Monoclinic Au2AgCu2Ga2 from first principles

The starting structure is a calculated one from the Alexandria database (agm004555479).

Our DFT code relaxed the cell in r2SCAN, with our DFT code's soft PAW datasets, plane waves to 500 eV, Gaussian smearing of 0.1 eV. A copy was also relaxed with PBEsol (VASP), the machine-learned potential PET-OMAD-S and LDA (our DFT code).

Computing times, on virtual CPUs of a shared AMD EPYC server
Method | k-points | One run
r2SCAN (our DFT code) | 13×13×6 | 90 s on 2 CPUs
r2SCAN (VASP) | 13×13×6 | not given
PBEsol (VASP) | 13×13×6 | not given
LDA (our DFT code) | 13×13×6 | 74 s on 1 CPU
r2SCAN+SOC (our DFT code) | 13×13×6 | 94 s on 8 CPUs
HSE06 (our DFT code) | 11×11×5 | 64 s on 12 CPUs
PET-OMAD-S | n/a | under 1 s on 1 CPU
One run is the wall time to compute the 7-atom cell from scratch, at fixed geometry with those k-points, plus any analysis of its bands, orbitals and charges, which differs between methods.

The density of states is a broadened average over interpolated bands, and can be 20% or more from the value at the Fermi level itself.

The crystal is monoclinic (C2/m). Its primitive cell in extended XYZ format, in Å:
7
Lattice="4.5154 -1.6556 0.0747 4.5154 1.6556 0.0747 -0.5665 0 7.0958" pbc="T T T"
Cu 1.022 0 3.237
Cu 7.443 0 4.008
Ga 3.854 0 2.237
Ga 4.61 0 5.008
Ag 0 0 0
Au 1.992 0 5.849
Au 6.473 0 1.396

Method | Formation energy (eV/atom) | Volume per atom (Å³) | Bulk modulus (GPa) | Density of states at E_F (states/eV per atom)
r2SCAN | −0.070 | 15.18 | n/a | 0.25
PBEsol | −0.107 | 14.84 | n/a | 0.26
PET-OMAD-S | −0.102 | 14.83 | 118 | n/a
LDA | −0.102 | 14.36 | n/a | 0.26

It has no band gap in r2SCAN. It has none in HSE06 either.

At 0 K, PET-OMAD-S finds no imaginary vibration in a supercell of 56 atoms.